Ba2Cd4InSi3 (P-4m2)

This crystal was built from Ba2Ag4InSn3 (P-4m2) by replacing Sn by Si, then replacing Ag by Cd.

Method
The geometry is from r2SCAN (our DFT code, 500 eV cutoff) under symmetry constraints. Values from the hybrid HSE06 (our DFT code), PBEsol (our DFT code) and the machine-learned potential PET-OMat-S follow a separate relaxation.

Computing times, on virtual CPUs of a shared AMD EPYC server
Method | k-points | One run
r2SCAN (our DFT code) | 7×7×3 | 69 s on 1 CPU
r2SCAN (VASP) | 7×7×3 | not given
PBEsol (our DFT code) | 7×7×3 | 36 s on 1 CPU
mBEEF (VASP) | 7×7×3 | not given
HSE06 (our DFT code) | 7×7×3 | 66 s on 6 CPUs
HISS (our DFT code) | 7×7×3 | 65 s on 6 CPUs
PET-OMat-S | n/a | under 1 s on 1 CPU
One run is the wall time to compute the 10-atom cell from scratch, at fixed geometry with those k-points, plus any analysis of its bands, orbitals and charges, which differs between methods.

HSE06 tends to make a metal's bands too wide and its moments too large, so a GGA is often nearer to measurement. The density of states is a broadened average over interpolated bands, and can be 20% or more from the value at the Fermi level itself.

Structure
The crystal is tetragonal (P-4m2). Its primitive cell in fractional coordinates:
a, b, c = 4.667, 4.667, 11.592 Å; α, β, γ = 90°, 90°, 90°
Cd 0 0 0
Cd 0.5 0.5 0
Cd 0 0.5 0.641
Cd 0.5 0 0.359
In 0.5 0.5 0.5
Si 0 0 0.5
Si 0 0.5 0.869
Si 0.5 0 0.131
Ba 0 0.5 0.2419
Ba 0.5 0 0.7581

Properties
Formation energy (eV/atom): r2SCAN gives −0.287, HSE06 gives −0.249, PBEsol gives −0.272, PET-OMat-S gives −0.217
Volume per atom (Å³): r2SCAN gives 25.25, HSE06 gives 25.32, PBEsol gives 24.25, PET-OMat-S gives 25.95
Density of states at E_F (states/eV per atom): r2SCAN gives 0.27, HSE06 gives 0.24, PBEsol gives 0.30
Highest phonon at Γ (cm⁻¹): HSE06 gives 300, PBEsol gives 301, PET-OMat-S gives 262

It has no band gap in r2SCAN. It has none in HSE06 or HISS either.

Stability
At 0 K, PBEsol finds it unstable against strain.